Relaxed structures: OsSe2

In OsSe2, one Se atom in 16 was replaced by S or Br. All runs used one cell of 24 atoms, in which the atoms and the lattice relaxed.

S substituting for Se in OsSe2 (Pa-3), 1 in 16, relaxed in PBEsol (VASP):
{"group": "R3", "cell": {"a": 8.359, "c": 20.619}, "sites": [["Os", "3a", 0, 0, 0.0001], ["Os", "3a", 0, 0, 0.5006], ["Os", "9b", 0.0073, 0.5036, 0.9995], ["Os", "9b", 0.1667, 0.8333, 0.8333], ["S", "3a", 0, 0, 0.3115], ["Se", "3a", 0, 0, 0.1911], ["Se", "3a", 0, 0, 0.6877], ["Se", "3a", 0, 0, 0.8101], ["Se", "9b", 0.0033, 0.2524, 0.5632], ["Se", "9b", 0.0043, 0.252, 0.0631], ["Se", "9b", 0.0844, 0.6685, 0.6037], ["Se", "9b", 0.0864, 0.6705, 0.1036]]}

Br substituting for Se in OsSe2 (Pa-3), 1 in 16, relaxed in PBEsol (VASP):
{"group": "R3", "cell": {"a": 8.412, "c": 20.675}, "sites": [["Br", "3a", 0, 0, 0.3147], ["Os", "3a", 0, 0, 0.4998], ["Os", "3a", 0, 0, 0.9998], ["Os", "9b", 0.1676, 0.8323, 0.8336], ["Os", "9b", 0.1695, 0.3395, 0.334], ["Se", "3a", 0, 0, 0.1806], ["Se", "3a", 0, 0, 0.6884], ["Se", "3a", 0, 0, 0.8135], ["Se", "9b", 0.0008, 0.2502, 0.0624], ["Se", "9b", 0.0015, 0.2498, 0.5628], ["Se", "9b", 0.0832, 0.6676, 0.1043], ["Se", "9b", 0.0847, 0.669, 0.604]]}
